Relaxed structures: InAl3Sb2As2

Biaxial strain was applied to InAl3Sb2As2 in the (0001) plane. Positive strain is tensile. The atoms and the rest of the lattice relaxed, so that the only stress is the imposed one.

InAl3Sb2As2 (R3m), relaxed in HSE06 (VASP):
{"group": "R3m", "cell": {"a": 4.247, "c": 41.955}, "sites": [["Al", "3a", 0, 0, 0.2527], ["Al", "3a", 0, 0, 0.4997], ["Al", "3a", 0, 0, 0.9953], ["As", "3a", 0, 0, 0.3114], ["As", "3a", 0, 0, 0.816], ["In", "3a", 0, 0, 0.7532], ["Sb", "3a", 0, 0, 0.0585], ["Sb", "3a", 0, 0, 0.5632]]}

InAl3Sb2As2 (R3m), relaxed in mBEEF (VASP):
{"group": "R3m", "cell": {"a": 4.247, "c": 41.946}, "sites": [["Al", "3a", 0, 0, 0.0046], ["Al", "3a", 0, 0, 0.5003], ["Al", "3a", 0, 0, 0.7473], ["As", "3a", 0, 0, 0.1841], ["As", "3a", 0, 0, 0.6885], ["In", "3a", 0, 0, 0.2472], ["Sb", "3a", 0, 0, 0.4366], ["Sb", "3a", 0, 0, 0.9415]]}

InAl3Sb2As2 (R3m), -0.75% biaxial strain in the (0001) plane, relaxed in HSE06 (VASP):
{"group": "R3m", "cell": {"a": 4.215, "c": 42.131}, "sites": [["Al", "3a", 0, 0, 0.0046], ["Al", "3a", 0, 0, 0.5002], ["Al", "3a", 0, 0, 0.7472], ["As", "3a", 0, 0, 0.1841], ["As", "3a", 0, 0, 0.6887], ["In", "3a", 0, 0, 0.2466], ["Sb", "3a", 0, 0, 0.4369], ["Sb", "3a", 0, 0, 0.9418]]}

InAl3Sb2As2 (R3m), -0.75% biaxial strain in the (0001) plane, relaxed in PBEsol (Quantum ESPRESSO):
{"group": "R3m", "cell": {"a": 4.211, "c": 42.037}, "sites": [["Al", "3a", 0, 0, 0.0049], ["Al", "3a", 0, 0, 0.5003], ["Al", "3a", 0, 0, 0.7472], ["As", "3a", 0, 0, 0.1839], ["As", "3a", 0, 0, 0.6886], ["In", "3a", 0, 0, 0.2463], ["Sb", "3a", 0, 0, 0.437], ["Sb", "3a", 0, 0, 0.9419]]}

InAl3Sb2As2 (R3m), -0.75% biaxial strain in the (0001) plane, relaxed in r2SCAN (VASP):
{"group": "R3m", "cell": {"a": 4.222, "c": 42.159}, "sites": [["Al", "3a", 0, 0, 0.0047], ["Al", "3a", 0, 0, 0.5003], ["Al", "3a", 0, 0, 0.7472], ["As", "3a", 0, 0, 0.1839], ["As", "3a", 0, 0, 0.6887], ["In", "3a", 0, 0, 0.2465], ["Sb", "3a", 0, 0, 0.4369], ["Sb", "3a", 0, 0, 0.9418]]}

InAl3Sb2As2 (R3m), -0.75% biaxial strain in the (0001) plane, relaxed in mBEEF (VASP):
{"group": "R3m", "cell": {"a": 4.215, "c": 42.091}, "sites": [["Al", "3a", 0, 0, 0.0045], ["Al", "3a", 0, 0, 0.5002], ["Al", "3a", 0, 0, 0.7471], ["As", "3a", 0, 0, 0.1842], ["As", "3a", 0, 0, 0.6886], ["In", "3a", 0, 0, 0.247], ["Sb", "3a", 0, 0, 0.4368], ["Sb", "3a", 0, 0, 0.9417]]}

InAl3Sb2As2 (R3m), -1.5% biaxial strain in the (0001) plane, relaxed in HSE06 (VASP):
{"group": "R3m", "cell": {"a": 4.184, "c": 42.297}, "sites": [["Al", "3a", 0, 0, 0.253], ["Al", "3a", 0, 0, 0.4999], ["Al", "3a", 0, 0, 0.9955], ["As", "3a", 0, 0, 0.3112], ["As", "3a", 0, 0, 0.8158], ["In", "3a", 0, 0, 0.7536], ["Sb", "3a", 0, 0, 0.0581], ["Sb", "3a", 0, 0, 0.5629]]}

InAl3Sb2As2 (R3m), -1.5% biaxial strain in the (0001) plane, relaxed in PBEsol (Quantum ESPRESSO):
{"group": "R3m", "cell": {"a": 4.18, "c": 42.221}, "sites": [["Al", "3a", 0, 0, 0.0048], ["Al", "3a", 0, 0, 0.5001], ["Al", "3a", 0, 0, 0.747], ["As", "3a", 0, 0, 0.184], ["As", "3a", 0, 0, 0.6887], ["In", "3a", 0, 0, 0.2461], ["Sb", "3a", 0, 0, 0.4371], ["Sb", "3a", 0, 0, 0.9421]]}

InAl3Sb2As2 (R3m), -1.5% biaxial strain in the (0001) plane, relaxed in r2SCAN (VASP):
{"group": "R3m", "cell": {"a": 4.19, "c": 42.323}, "sites": [["Al", "3a", 0, 0, 0.253], ["Al", "3a", 0, 0, 0.4998], ["Al", "3a", 0, 0, 0.9954], ["As", "3a", 0, 0, 0.3112], ["As", "3a", 0, 0, 0.816], ["In", "3a", 0, 0, 0.7537], ["Sb", "3a", 0, 0, 0.058], ["Sb", "3a", 0, 0, 0.5629]]}

InAl3Sb2As2 (R3m), -1.5% biaxial strain in the (0001) plane, relaxed in mBEEF (VASP):
{"group": "R3m", "cell": {"a": 4.183, "c": 42.252}, "sites": [["Al", "3a", 0, 0, 0.0044], ["Al", "3a", 0, 0, 0.5002], ["Al", "3a", 0, 0, 0.7471], ["As", "3a", 0, 0, 0.1842], ["As", "3a", 0, 0, 0.6888], ["In", "3a", 0, 0, 0.2465], ["Sb", "3a", 0, 0, 0.4371], ["Sb", "3a", 0, 0, 0.9418]]}

InAl3Sb2As2 (R3m), -2.25% biaxial strain in the (0001) plane, relaxed in HSE06 (VASP):
{"group": "R3m", "cell": {"a": 4.152, "c": 42.463}, "sites": [["Al", "3a", 0, 0, 0.0044], ["Al", "3a", 0, 0, 0.5], ["Al", "3a", 0, 0, 0.7469], ["As", "3a", 0, 0, 0.1843], ["As", "3a", 0, 0, 0.6889], ["In", "3a", 0, 0, 0.2461], ["Sb", "3a", 0, 0, 0.4373], ["Sb", "3a", 0, 0, 0.9421]]}

InAl3Sb2As2 (R3m), -2.25% biaxial strain in the (0001) plane, relaxed in PBEsol (Quantum ESPRESSO):
{"group": "R3m", "cell": {"a": 4.148, "c": 42.436}, "sites": [["Al", "3a", 0, 0, 0.2531], ["Al", "3a", 0, 0, 0.5001], ["Al", "3a", 0, 0, 0.9952], ["As", "3a", 0, 0, 0.3111], ["As", "3a", 0, 0, 0.816], ["In", "3a", 0, 0, 0.7542], ["Sb", "3a", 0, 0, 0.0576], ["Sb", "3a", 0, 0, 0.5627]]}

InAl3Sb2As2 (R3m), -2.25% biaxial strain in the (0001) plane, relaxed in r2SCAN (VASP):
{"group": "R3m", "cell": {"a": 4.158, "c": 42.495}, "sites": [["Al", "3a", 0, 0, 0.2531], ["Al", "3a", 0, 0, 0.4999], ["Al", "3a", 0, 0, 0.9955], ["As", "3a", 0, 0, 0.3111], ["As", "3a", 0, 0, 0.8159], ["In", "3a", 0, 0, 0.7539], ["Sb", "3a", 0, 0, 0.0578], ["Sb", "3a", 0, 0, 0.5627]]}

InAl3Sb2As2 (R3m), -2.25% biaxial strain in the (0001) plane, relaxed in mBEEF (VASP):
{"group": "R3m", "cell": {"a": 4.151, "c": 42.416}, "sites": [["Al", "3a", 0, 0, 0.0044], ["Al", "3a", 0, 0, 0.5001], ["Al", "3a", 0, 0, 0.747], ["As", "3a", 0, 0, 0.1842], ["As", "3a", 0, 0, 0.6889], ["In", "3a", 0, 0, 0.2462], ["Sb", "3a", 0, 0, 0.4373], ["Sb", "3a", 0, 0, 0.9419]]}

InAl3Sb2As2 (R3m), -2.25% biaxial strain in the (0001) plane, other dimensions held, relaxed in HSE06 (VASP):
{"group": "R3m", "cell": {"a": 4.152, "c": 41.967}, "sites": [["Al", "3a", 0, 0, 0.0046], ["Al", "3a", 0, 0, 0.5002], ["Al", "3a", 0, 0, 0.747], ["As", "3a", 0, 0, 0.184], ["As", "3a", 0, 0, 0.6887], ["In", "3a", 0, 0, 0.2462], ["Sb", "3a", 0, 0, 0.4372], ["Sb", "3a", 0, 0, 0.9421]]}

InAl3Sb2As2 (R3m), -2.25% biaxial strain in the (0001) plane, other dimensions held, relaxed in PBEsol (Quantum ESPRESSO):
{"group": "R3m", "cell": {"a": 4.148, "c": 41.857}, "sites": [["Al", "3a", 0, 0, 0.253], ["Al", "3a", 0, 0, 0.4998], ["Al", "3a", 0, 0, 0.995], ["As", "3a", 0, 0, 0.3114], ["As", "3a", 0, 0, 0.8162], ["In", "3a", 0, 0, 0.7541], ["Sb", "3a", 0, 0, 0.0577], ["Sb", "3a", 0, 0, 0.5628]]}

InAl3Sb2As2 (R3m), -2.25% biaxial strain in the (0001) plane, other dimensions held, relaxed in r2SCAN (VASP):
{"group": "R3m", "cell": {"a": 4.158, "c": 42.006}, "sites": [["Al", "3a", 0, 0, 0.253], ["Al", "3a", 0, 0, 0.4998], ["Al", "3a", 0, 0, 0.9953], ["As", "3a", 0, 0, 0.3113], ["As", "3a", 0, 0, 0.8161], ["In", "3a", 0, 0, 0.7538], ["Sb", "3a", 0, 0, 0.0579], ["Sb", "3a", 0, 0, 0.5628]]}

InAl3Sb2As2 (R3m), -2.25% biaxial strain in the (0001) plane, other dimensions held, relaxed in mBEEF (VASP):
{"group": "R3m", "cell": {"a": 4.151, "c": 41.95}, "sites": [["Al", "3a", 0, 0, 0.0045], ["Al", "3a", 0, 0, 0.5002], ["Al", "3a", 0, 0, 0.747], ["As", "3a", 0, 0, 0.1841], ["As", "3a", 0, 0, 0.6887], ["In", "3a", 0, 0, 0.2464], ["Sb", "3a", 0, 0, 0.4372], ["Sb", "3a", 0, 0, 0.9419]]}
